Relaxed structures: W3N

In W3N, every W atom was replaced by V, Cr or Hf. Each began in the structure of W3N, and the atoms and the lattice relaxed within its symmetry.

W3N (P6322), relaxed in MS-B86bl (VASP):
{"group": "P6_322", "cell": {"a": 5.074, "c": 4.731}, "sites": [["N", "2d", "1/3", "2/3", 0.75], ["W", "6g", 0, 0.3205, 0.5]]}

W3N (P6322), relaxed in HSEsol (our DFT code):
{"group": "P6_322", "cell": {"a": 5.027, "c": 4.704}, "sites": [["N", "2d", "1/3", "2/3", 0.75], ["W", "6g", 0, 0.3212, 0.5]]}

W3N (P6322), relaxed in vdW-DF-C09 (SIESTA):
{"group": "P6_322", "cell": {"a": 5.079, "c": 4.73}, "sites": [["N", "2d", "1/3", "2/3", 0.75], ["W", "6g", 0, 0.3198, 0.5]]}

V3N (P6322), unstable to distortion according to a learned potential, relaxed in LDA (VASP):
{"group": "P6_322", "cell": {"a": 4.74, "c": 4.501}, "sites": [["N", "2d", "1/3", "2/3", 0.75], ["V", "6g", 0, 0.3339, 0.5]]}

V3N (P6322), unstable to distortion according to a learned potential, relaxed in MS-B86bl (VASP):
{"group": "P6_322", "cell": {"a": 4.795, "c": 4.595}, "sites": [["N", "2d", "1/3", "2/3", 0.75], ["V", "6g", 0, 0.3335, 0.5]]}

V3N (P6322), unstable to distortion according to a learned potential, relaxed in HSEsol (our DFT code):
{"group": "P6_322", "cell": {"a": 4.762, "c": 4.448}, "sites": [["N", "2d", "1/3", "2/3", 0.75], ["V", "6g", 0, 0.3404, 0.5]]}

Cr3N (P6322), relaxed in LDA (VASP):
{"group": "P6_322", "cell": {"a": 4.591, "c": 4.259}, "sites": [["Cr", "6g", 0, 0.3204, 0.5], ["N", "2d", "1/3", "2/3", 0.75]]}

Cr3N (P6322), relaxed in MS-B86bl (VASP):
{"group": "P6_322", "cell": {"a": 4.641, "c": 4.297}, "sites": [["Cr", "6g", 0, 0.3177, 0.5], ["N", "2d", "1/3", "2/3", 0.75]]}

Cr3N (P6322), relaxed in HSE06 (our DFT code):
{"group": "P6_322", "cell": {"a": 4.59, "c": 4.252}, "sites": [["Cr", "6g", 0, 0.3186, 0.5], ["N", "2d", "1/3", "2/3", 0.75]]}

Cr3N (P6322), relaxed in HSEsol (our DFT code):
{"group": "P6_322", "cell": {"a": 4.559, "c": 4.222}, "sites": [["Cr", "6g", 0, 0.3189, 0.5], ["N", "2d", "1/3", "2/3", 0.75]]}

Hf3N (P6322), relaxed in LDA (VASP):
{"group": "P6_322", "cell": {"a": 5.469, "c": 5.11}, "sites": [["Hf", "6g", 0, 0.3462, 0.5], ["N", "2d", "1/3", "2/3", 0.75]]}

Hf3N (P6322), relaxed in MS-B86bl (VASP):
{"group": "P6_322", "cell": {"a": 5.544, "c": 5.175}, "sites": [["Hf", "6g", 0, 0.3465, 0.5], ["N", "2d", "1/3", "2/3", 0.75]]}

Hf3N (P6322), relaxed in HSEsol (our DFT code):
{"group": "P6_322", "cell": {"a": 5.532, "c": 5.157}, "sites": [["Hf", "6g", 0, 0.3469, 0.5], ["N", "2d", "1/3", "2/3", 0.75]]}

Hf3N (P6322), relaxed in vdW-DF-C09 (SIESTA):
{"group": "P6_322", "cell": {"a": 5.524, "c": 5.164}, "sites": [["Hf", "6g", 0, 0.3446, 0.5], ["N", "2d", "1/3", "2/3", 0.75]]}

V3N (P6322), held on the lattice of W3N, relaxed in r2SCAN (our DFT code):
{"group": "P6_322", "cell": {"a": 5.076, "c": 4.737}, "sites": [["N", "2d", "1/3", "2/3", 0.75], ["V", "6g", 0, 0.3558, 0.5]]}

V3N (P6322), held on the lattice of W3N, relaxed in PBEsol (our DFT code):
{"group": "P6_322", "cell": {"a": 5.056, "c": 4.721}, "sites": [["N", "2d", "1/3", "2/3", 0.75], ["V", "6g", 0, 0.3552, 0.5]]}

V3N (P6322), held on the lattice of W3N, relaxed in LDA (VASP):
{"group": "P6_322", "cell": {"a": 5.036, "c": 4.7}, "sites": [["N", "2d", "1/3", "2/3", 0.75], ["V", "6g", 0, 0.3556, 0.5]]}

V3N (P6322), held on the lattice of W3N, relaxed in MS-B86bl (VASP):
{"group": "P6_322", "cell": {"a": 5.074, "c": 4.731}, "sites": [["N", "2d", "1/3", "2/3", 0.75], ["V", "6g", 0, 0.3512, 0.5]]}

V3N (P6322), held on the lattice of W3N, relaxed in HSE06 (our DFT code):
{"group": "P6_322", "cell": {"a": 5.054, "c": 4.728}, "sites": [["N", "2d", "1/3", "2/3", 0.75], ["V", "6g", 0, 0.3624, 0.5]]}

V3N (P6322), held on the lattice of W3N, relaxed in HSEsol (our DFT code):
{"group": "P6_322", "cell": {"a": 5.027, "c": 4.705}, "sites": [["N", "2d", "1/3", "2/3", 0.75], ["V", "6g", 0, 0.3619, 0.5]]}
